Relaxed structures: LuNi2B2C

In LuNi2B2C, a fraction x of the Ni atoms was replaced by Fe. Every composition used one cell of 12 atoms with 4 of these sites, and the atoms and the lattice relaxed.

LuNi2B2C (Fmmm), relaxed in LDA (VASP):
{"group": "Fmmm", "cell": {"a": 4.814, "b": 4.818, "c": 10.358}, "sites": [["B", "8i", 0, 0, 0.3571], ["C", "4b", 0, 0, 0.5], ["Lu", "4a", 0, 0, 0], ["Ni", "8f", 0.25, 0.25, 0.25]]}

LuFeNiB2C (I-4m2), spin-polarized, relaxed in LDA (VASP):
{"group": "I-4m2", "cell": {"a": 3.4, "c": 10.423}, "sites": [["B", "4e", 0, 0, 0.3572], ["C", "2b", 0, 0, 0.5], ["Fe", "2d", 0, 0.5, 0.75], ["Lu", "2a", 0, 0, 0], ["Ni", "2c", 0, 0.5, 0.25]]}

LuFe2B2C (Fmmm), spin-polarized, relaxed in LDA (VASP):
{"group": "Fmmm", "cell": {"a": 4.741, "b": 4.743, "c": 10.867}, "sites": [["B", "8i", 0, 0, 0.3638], ["C", "4b", 0, 0, 0.5], ["Fe", "8f", 0.25, 0.25, 0.25], ["Lu", "4a", 0, 0, 0]]}
